Relaxed structures: Mo5Si3

In Mo5Si3, every Mo atom was replaced by V or Ta. Each began in the structure of Mo5Si3, and the atoms and the lattice relaxed within its symmetry.

V5Si3 (P63/mcm), spin-polarized, relaxed in PBE (Quantum ESPRESSO):
{"group": "P6_3/mcm", "cell": {"a": 7.112, "c": 4.836}, "sites": [["Si", "6g", 0, 0.3956, 0.25], ["V", "4d", "1/3", "2/3", 0], ["V", "6g", 0, 0.2444, 0.75]]}

Ta5Si3 (P63/mcm), relaxed in PBE (Quantum ESPRESSO):
{"group": "P6_3/mcm", "cell": {"a": 7.52, "c": 5.271}, "sites": [["Si", "6g", 0, 0.3956, 0.25], ["Ta", "4d", "1/3", "2/3", 0], ["Ta", "6g", 0, 0.2454, 0.75]]}

Ta5Si3 (P63/mcm), held on the lattice of Mo5Si3, relaxed in PBE (Quantum ESPRESSO):
{"group": "P6_3/mcm", "cell": {"a": 7.291, "c": 5.065}, "sites": [["Si", "6g", 0, 0.3973, 0.25], ["Ta", "4d", "1/3", "2/3", 0], ["Ta", "6g", 0, 0.2426, 0.75]]}
